Relaxed structures: SiC

The amount of Sb in SiC was varied, by putting it in place of one Si atom (site 1 of 3) in cells of 36 and 12 atoms. In each cell the atoms and the lattice relaxed.

Sb substituting for Si (site 1 of 3) in SiC (P63mc), 5.56% Sb, relaxed in PBE (VASP):
{"group": "P31m", "cell": {"a": 5.405, "c": 15.318}, "sites": [["C", "1a", 0, 0, 0.3053], ["C", "1a", 0, 0, 0.959], ["C", "2b", "1/3", "2/3", 0.2927], ["C", "2b", "1/3", "2/3", 0.9547], ["C", "3c", 0, 0.3333, 0.6263], ["C", "3c", 0, 0.3641, 0.1205], ["C", "3c", 0, 0.6648, 0.461], ["C", "3c", 0, 0.6673, 0.7912], ["Sb", "1a", 0, 0, 0.1687], ["Si", "1a", 0, 0, 0.8323], ["Si", "2b", "1/3", "2/3", 0.1684], ["Si", "2b", "1/3", "2/3", 0.8306], ["Si", "3c", 0, 0.3327, 0.5018], ["Si", "3c", 0, 0.3391, 0.9957], ["Si", "3c", 0, 0.6605, 0.3378], ["Si", "3c", 0, 0.6671, 0.6668]]}

Sb substituting for Si (site 1 of 3) in SiC (P63mc), 16.7% Sb, spin-polarized, relaxed in PBE (VASP):
12
Lattice="3.1536 0 0 -1.5768 2.7311 0 0 0 17.2913" pbc="T T T"
Si 0 0 0.637
C 0 1.821 1.251
Si 0 1.821 3.154
C 1.577 0.91 3.771
Si 1.577 0.91 5.674
C 0 0 6.286
Si 0 0 8.2
C 1.577 0.91 8.804
Si 1.577 0.91 10.764
C 0 1.821 11.17
Sb 0 1.821 14.943
C 0 0 16.058
